Relaxed structures: CdS

Films of CdS with (10-10) faces were cut to different thicknesses. Each has the bulk's composition, and bare surfaces. The in-plane lattice was held at the bulk's, and all atoms relaxed.

The (10-10) surface of CdS (P63mc), 7.3 Å film, relaxed in PBE (GPAW):
8
Lattice="4.1885 0 0 0 6.8175 0 0 0 17.8537" pbc="T T F"
S 2.094 4.279 6.274
Cd 2.094 6.559 7.138
Cd 0 3.53 7.46
S 0 0.944 7.848
S 0 4.352 10.005
Cd 0 0.121 10.393
Cd 2.094 3.151 10.716
S 2.094 0.87 11.58

The (10-10) surface of CdS (P63mc), 10.9 Å film, relaxed in PBE (GPAW):
12
Lattice="4.1885 0 0 0 6.8175 0 0 0 21.4939" pbc="T T F"
S 2.094 4.211 6.308
Cd 2.094 6.51 7.095
Cd 0 3.513 7.54
S 0 0.909 7.791
S 0 4.332 10.044
Cd 0 0.085 10.264
Cd 2.094 3.493 11.23
S 2.094 0.923 11.45
S 2.094 4.317 13.703
Cd 2.094 0.105 13.954
Cd 0 3.101 14.399
S 0 0.802 15.186
